Relaxed structures: Ta4Ti3C7

Biaxial strain was applied to Ta4Ti3C7 in the (001) plane. Positive strain is tensile. Indices refer to the conventional cell of the ordered crystal (Cm). On the cubic axes of the simpler crystal in which Ti and Ta aren't told apart, (001) is of the type {331}. The atoms and the rest of the lattice relaxed, so that the only stress is the imposed one.

Ta4Ti3C7 (Cm), -1% biaxial strain in the (001) plane, relaxed in PBEsol (GPAW):
{"group": "Cm", "cell": {"a": 13.379, "b": 3.076, "c": 7.628, "beta": 111.74}, "sites": [["C", "2a", 0.001, 0, 0.4991], ["C", "2a", 0.0715, 0.5, 0.2188], ["C", "2a", 0.1416, 0, 0.925], ["C", "2a", 0.2121, 0.5, 0.6402], ["C", "2a", 0.2859, 0, 0.3571], ["C", "2a", 0.3581, 0.5, 0.0748], ["C", "2a", 0.4299, 0, 0.785], ["Ta", "2a", 0.0005, 0, 0.0014], ["Ta", "2a", 0.2152, 0.5, 0.1461], ["Ta", "2a", 0.2836, 0, 0.8554], ["Ta", "2a", 0.358, 0.5, 0.5684], ["Ti", "2a", 0.0711, 0.5, 0.7111], ["Ti", "2a", 0.1408, 0, 0.4307], ["Ti", "2a", 0.4307, 0, 0.2868]]}

Ta4Ti3C7 (Cm), -2% biaxial strain in the (001) plane, relaxed in PBEsol (GPAW):
{"group": "Cm", "cell": {"a": 13.244, "b": 3.045, "c": 7.662, "beta": 111.48}, "sites": [["C", "2a", 0.0012, 0, 0.499], ["C", "2a", 0.0713, 0.5, 0.2191], ["C", "2a", 0.1415, 0, 0.9249], ["C", "2a", 0.2118, 0.5, 0.64], ["C", "2a", 0.2858, 0, 0.3572], ["C", "2a", 0.3582, 0.5, 0.075], ["C", "2a", 0.4301, 0, 0.7848], ["Ta", "2a", 0.0005, 0, 0.0014], ["Ta", "2a", 0.2153, 0.5, 0.1463], ["Ta", "2a", 0.2837, 0, 0.8553], ["Ta", "2a", 0.3579, 0.5, 0.5684], ["Ti", "2a", 0.0711, 0.5, 0.7111], ["Ti", "2a", 0.1409, 0, 0.4305], ["Ti", "2a", 0.4307, 0, 0.2869]]}

Ta4Ti3C7 (Cm), -3% biaxial strain in the (001) plane, relaxed in PBEsol (GPAW):
{"group": "Cm", "cell": {"a": 13.109, "b": 3.014, "c": 7.698, "beta": 111.24}, "sites": [["C", "2a", 0.0014, 0, 0.4989], ["C", "2a", 0.0712, 0.5, 0.2194], ["C", "2a", 0.1415, 0, 0.9248], ["C", "2a", 0.2116, 0.5, 0.6398], ["C", "2a", 0.2858, 0, 0.3573], ["C", "2a", 0.3582, 0.5, 0.0753], ["C", "2a", 0.4302, 0, 0.7846], ["Ta", "2a", 0.0005, 0, 0.0013], ["Ta", "2a", 0.2154, 0.5, 0.1465], ["Ta", "2a", 0.2837, 0, 0.8552], ["Ta", "2a", 0.3577, 0.5, 0.5684], ["Ti", "2a", 0.0711, 0.5, 0.711], ["Ti", "2a", 0.141, 0, 0.4303], ["Ti", "2a", 0.4306, 0, 0.2871]]}

Ta4Ti3C7 (Cm), -3% biaxial strain in the (001) plane, other dimensions held, relaxed in PBEsol (GPAW):
{"group": "Cm", "cell": {"a": 13.109, "b": 3.014, "c": 7.564, "beta": 111.39}, "sites": [["C", "2a", 0.0014, 0, 0.4989], ["C", "2a", 0.0714, 0.5, 0.2202], ["C", "2a", 0.1412, 0, 0.9239], ["C", "2a", 0.2115, 0.5, 0.6393], ["C", "2a", 0.2857, 0, 0.3571], ["C", "2a", 0.3584, 0.5, 0.0759], ["C", "2a", 0.4304, 0, 0.7848], ["Ta", "2a", 0.0005, 0, 0.0017], ["Ta", "2a", 0.215, 0.5, 0.1458], ["Ta", "2a", 0.2839, 0, 0.8553], ["Ta", "2a", 0.3579, 0.5, 0.5686], ["Ti", "2a", 0.0712, 0.5, 0.7109], ["Ti", "2a", 0.1411, 0, 0.4304], ["Ti", "2a", 0.4305, 0, 0.2872]]}
